Relaxed structures: Hf4GaAsN2

One point defect at a time was put into Hf4GaAsN2: Ga-on-Hf antisite (site 1 of 2); Ga-on-Hf antisite (site 2 of 2); Hf interstitial. The perfect cell has 32 atoms. Its lattice was held, and the atoms relaxed.

Hf4GaAsN2 (P-6m2), relaxed in PBEsol:
{"group": "P-6m2", "cell": {"a": 3.278, "c": 12.935}, "sites": [["As", "1f", "2/3", "1/3", 0.5], ["Ga", "1a", 0, 0, 0], ["Hf", "2g", 0, 0, 0.355], ["Hf", "2i", "2/3", "1/3", 0.1671], ["N", "2h", "1/3", "2/3", 0.259]]}

A neutral Ga-on-Hf antisite (site 1 of 2) in Hf4GaAsN2 (P-6m2), 32-atom cell, relaxed in PBEsol:
{"group": "P3m1", "cell": {"a": 6.556, "c": 12.935}, "sites": [["As", "1a", 0, 0, 0.4979], ["As", "3d", 0.5021, 0.0042, 0.5025], ["Ga", "1b", "1/3", "2/3", 0.0012], ["Ga", "1b", "1/3", "2/3", 0.3663], ["Ga", "3d", 0.364, 0.182, 0.0006], ["Hf", "1a", 0, 0, 0.148], ["Hf", "1a", 0, 0, 0.841], ["Hf", "1b", "1/3", "2/3", 0.6469], ["Hf", "3d", 0.0008, 0.5004, 0.8329], ["Hf", "3d", 0.0112, 0.5056, 0.1722], ["Hf", "3d", 0.329, 0.1645, 0.3511], ["Hf", "3d", 0.3328, 0.1664, 0.6484], ["N", "1c", "2/3", "1/3", 0.2618], ["N", "1c", "2/3", "1/3", 0.7424], ["N", "3d", 0.1477, 0.2955, 0.2476], ["N", "3d", 0.1646, 0.3293, 0.7428]]}

A neutral Ga-on-Hf antisite (site 1 of 2) in Hf4GaAsN2 (P-6m2), 32-atom cell, relaxed in r2SCAN:
{"group": "P3m1", "cell": {"a": 6.619, "c": 12.942}, "sites": [["As", "1a", 0, 0, 0.4975], ["As", "3d", 0.5025, 0.005, 0.5029], ["Ga", "1b", "1/3", "2/3", 0.0012], ["Ga", "1b", "1/3", "2/3", 0.3722], ["Ga", "3d", 0.3673, 0.1837, 0.0006], ["Hf", "1a", 0, 0, 0.147], ["Hf", "1a", 0, 0, 0.8413], ["Hf", "1b", "1/3", "2/3", 0.6452], ["Hf", "3d", 0.0011, 0.5006, 0.8322], ["Hf", "3d", 0.0139, 0.5069, 0.1736], ["Hf", "3d", 0.329, 0.1645, 0.3521], ["Hf", "3d", 0.3334, 0.1667, 0.6469], ["N", "1c", "2/3", "1/3", 0.2632], ["N", "1c", "2/3", "1/3", 0.7417], ["N", "3d", 0.1458, 0.2917, 0.2469], ["N", "3d", 0.1641, 0.3283, 0.7417]]}

A neutral Ga-on-Hf antisite (site 2 of 2) in Hf4GaAsN2 (P-6m2), 32-atom cell, relaxed in PBEsol:
{"group": "P3m1", "cell": {"a": 6.556, "c": 12.935}, "sites": [["As", "1a", 0, 0, 0.5015], ["As", "3d", 0.5026, 0.0052, 0.5021], ["Ga", "1a", 0, 0, 0.1059], ["Ga", "1b", "1/3", "2/3", 0.0026], ["Ga", "3d", 0.3749, 0.1875, 0.9982], ["Hf", "1a", 0, 0, 0.8365], ["Hf", "1b", "1/3", "2/3", 0.3622], ["Hf", "1b", "1/3", "2/3", 0.646], ["Hf", "3d", 0.0025, 0.5012, 0.8331], ["Hf", "3d", 0.0064, 0.5032, 0.1721], ["Hf", "3d", 0.3283, 0.1641, 0.3533], ["Hf", "3d", 0.3321, 0.166, 0.6477], ["N", "1c", "2/3", "1/3", 0.2594], ["N", "1c", "2/3", "1/3", 0.7396], ["N", "3d", 0.1664, 0.3328, 0.7426], ["N", "3d", 0.1713, 0.3426, 0.2663]]}

A neutral Ga-on-Hf antisite (site 2 of 2) in Hf4GaAsN2 (P-6m2), 32-atom cell, relaxed in r2SCAN:
{"group": "P3m1", "cell": {"a": 6.619, "c": 12.942}, "sites": [["As", "1a", 0, 0, 0.5021], ["As", "3d", 0.503, 0.0059, 0.5027], ["Ga", "1a", 0, 0, 0.0914], ["Ga", "1b", "1/3", "2/3", 0.0027], ["Ga", "3d", 0.3822, 0.1911, 0.998], ["Hf", "1a", 0, 0, 0.8384], ["Hf", "1b", "1/3", "2/3", 0.3647], ["Hf", "1b", "1/3", "2/3", 0.645], ["Hf", "3d", 0.0031, 0.5016, 0.8329], ["Hf", "3d", 0.0074, 0.5037, 0.1724], ["Hf", "3d", 0.3267, 0.1634, 0.3542], ["Hf", "3d", 0.3315, 0.1658, 0.6471], ["N", "1c", "2/3", "1/3", 0.2606], ["N", "1c", "2/3", "1/3", 0.738], ["N", "3d", 0.166, 0.332, 0.7421], ["N", "3d", 0.1736, 0.3472, 0.2697]]}

A neutral Hf interstitial in Hf4GaAsN2 (P-6m2), 32-atom cell, relaxed in PBEsol:
33
Lattice="6.5565 0 0 -3.2782 5.6781 0 0 0 12.9348" pbc="T T T"
Hf -0.087 1.759 2.116
Hf 3.192 1.908 2.12
Hf -1.707 4.686 2.219
Hf 1.534 4.686 2.298
N 1.547 0.921 3.376
N 4.827 0.94 3.378
N -0.101 3.652 3.395
N 3.202 3.736 3.422
Hf 1.549 2.777 4.583
Hf 4.828 2.784 4.581
Hf -0.094 5.63 4.564
Hf 3.191 5.632 4.596
As -0.091 1.841 6.434
As 3.188 1.821 6.434
As -1.72 4.687 6.434
As 1.541 4.683 6.434
Hf 1.549 2.777 8.285
Hf 4.828 2.784 8.287
Hf -0.094 5.63 8.305
Hf 3.191 5.632 8.273
N 3.202 3.736 9.447
N 1.547 0.921 9.492
N 4.827 0.94 9.49
N -0.101 3.652 9.473
Hf -1.707 4.686 10.649
Hf 1.534 4.686 10.57
Hf 3.192 1.908 10.749
Hf -0.087 1.759 10.753
Ga 4.198 0.431 12.902
Ga 1.741 0.739 12.902
Ga -1.557 2.907 12.902
Ga 1.007 3.169 12.902
Hf 3.113 4.703 12.902
